Relaxed structures: Al5Se8

The outermost plane of Se on both faces of a (001) film of Al5Se8 was replaced by S or Te. The film has 26 atoms in its cell. They relaxed, at the in-plane lattice that an earlier step gave it.

A (001) film of Al5Se8, about 10 Å thick, relaxed in PBEsol (our DFT code):
26
Lattice="7.3341 0 0 0 7.3341 0 0 0 20.9724" pbc="T T F"
Se 3.667 1.696 6.327
Se 3.667 5.638 6.327
Se 0 1.593 6.547
Se 0 5.741 6.547
Al 1.94 0 7.011
Al 5.394 0 7.011
Al 3.667 3.667 7.774
Al 0 1.676 9.073
Al 0 5.658 9.073
Se 1.673 3.667 9.197
Se 5.661 3.667 9.197
Se 1.817 0 9.389
Se 5.517 0 9.389
Se 3.667 1.85 11.583
Se 3.667 5.484 11.583
Se 0 1.994 11.776
Se 0 5.34 11.776
Al 1.991 3.667 11.899
Al 5.343 3.667 11.899
Al 0 0 13.198
Al 3.667 1.727 13.962
Al 3.667 5.607 13.962
Se 2.074 3.667 14.426
Se 5.26 3.667 14.426
Se 1.971 0 14.645
Se 5.363 0 14.645

A (001) film of Al5Se8, about 10 Å thick, relaxed in LDA (CP2K):
26
Lattice="7.3341 0 0 0 7.3341 0 0 0 20.9724" pbc="T T F"
Se 3.667 1.688 6.388
Se 3.667 5.647 6.388
Se 0 1.58 6.602
Se 0 5.754 6.602
Al 1.941 0 7.058
Al 5.393 0 7.058
Al 3.667 3.667 7.811
Al 0 1.663 9.111
Al 0 5.671 9.111
Se 1.662 3.667 9.202
Se 5.672 3.667 9.202
Se 1.809 0 9.417
Se 5.525 0 9.417
Se 3.667 1.858 11.556
Se 3.667 5.476 11.556
Se 0 2.005 11.771
Se 0 5.329 11.771
Al 2.004 3.667 11.861
Al 5.33 3.667 11.861
Al 0 0 13.162
Al 3.667 1.726 13.915
Al 3.667 5.608 13.915
Se 2.087 3.667 14.37
Se 5.248 3.667 14.37
Se 1.98 0 14.584
Se 5.355 0 14.584

A (001) film of Al5Se8, about 10 Å thick, with S for the outermost Se, relaxed in PBEsol (our DFT code):
26
Lattice="7.3341 0 0 0 7.3341 0 0 0 21.3177" pbc="T T F"
Se 0 1.548 6.716
S 3.667 1.642 6.712
S 3.667 5.692 6.712
Se 0 5.786 6.716
Al 2.003 0 7.237
Al 5.331 0 7.237
Al 3.667 3.667 7.932
Al 0 1.669 9.245
Al 0 5.665 9.245
Se 1.663 3.667 9.339
Se 5.671 3.667 9.339
Se 1.802 0 9.597
Se 5.532 0 9.597
Se 3.667 1.865 11.72
Se 3.667 5.469 11.72
Se 0 2.004 11.978
Se 0 5.33 11.978
Al 1.998 3.667 12.072
Al 5.336 3.667 12.072
Al 0 0 13.386
Al 3.667 1.664 14.08
Al 3.667 5.67 14.08
S 2.025 0 14.606
S 5.309 0 14.606
Se 2.119 3.667 14.602
Se 5.215 3.667 14.602

A (001) film of Al5Se8, about 10 Å thick, with S for the outermost Se, relaxed in LDA (CP2K):
26
Lattice="7.3341 0 0 0 7.3341 0 0 0 21.3177" pbc="T T F"
Se 0 1.542 6.775
S 3.667 1.631 6.781
S 3.667 5.703 6.781
Se 0 5.793 6.775
Al 2 0 7.285
Al 5.334 0 7.285
Al 3.667 3.667 7.968
Al 0 1.655 9.288
Se 1.654 3.667 9.346
Se 5.681 3.667 9.346
Al 0 5.679 9.288
Se 1.796 0 9.628
Se 5.538 0 9.628
Se 3.667 1.871 11.69
Se 3.667 5.463 11.69
Se 0 2.013 11.972
Al 2.012 3.667 12.03
Al 5.322 3.667 12.03
Se 0 5.321 11.972
Al 0 0 13.349
Al 3.667 1.667 14.032
Al 3.667 5.667 14.032
S 2.036 0 14.537
S 5.298 0 14.537
Se 2.125 3.667 14.543
Se 5.209 3.667 14.543

A (001) film of Al5Se8, about 10 Å thick, with Te for the outermost Se, relaxed in PBEsol (our DFT code):
26
Lattice="7.3341 0 0 0 7.3341 0 0 0 21.3177" pbc="T T F"
Te 3.667 1.746 6.203
Te 3.667 5.588 6.203
Se 0 1.794 6.634
Se 0 5.54 6.634
Al 1.647 0 7.034
Al 5.687 0 7.034
Al 3.667 3.667 8.05
Al 0 1.694 9.206
Al 0 5.64 9.206
Se 1.821 0 9.41
Se 5.513 0 9.41
Se 1.683 3.667 9.433
Se 5.651 3.667 9.433
Se 3.667 1.846 11.908
Se 0 1.984 11.885
Se 0 5.35 11.885
Se 3.667 5.488 11.908
Al 1.973 3.667 12.111
Al 5.361 3.667 12.111
Al 0 0 13.267
Al 3.667 2.02 14.284
Al 3.667 5.314 14.284
Se 1.873 3.667 14.684
Se 5.461 3.667 14.684
Te 1.921 0 15.114
Te 5.413 0 15.114

A (001) film of Al5Se8, about 10 Å thick, with Te for the outermost Se, relaxed in LDA (CP2K):
26
Lattice="7.3341 0 0 0 7.3341 0 0 0 21.3177" pbc="T T F"
Te 3.667 1.746 6.262
Te 3.667 5.588 6.262
Se 0 1.779 6.69
Se 0 5.555 6.69
Al 1.649 0 7.076
Al 5.686 0 7.076
Al 3.667 3.667 8.085
Al 0 1.685 9.24
Al 0 5.649 9.24
Se 1.814 0 9.436
Se 5.52 0 9.436
Se 1.676 3.667 9.441
Se 5.658 3.667 9.441
Se 3.667 1.853 11.881
Se 0 1.991 11.877
Se 0 5.343 11.877
Se 3.667 5.481 11.881
Al 1.982 3.667 12.078
Al 5.352 3.667 12.078
Al 0 0 13.233
Al 3.667 2.019 14.241
Al 3.667 5.316 14.241
Se 1.888 3.667 14.628
Se 5.446 3.667 14.628
Te 1.921 0 15.056
Te 5.413 0 15.056
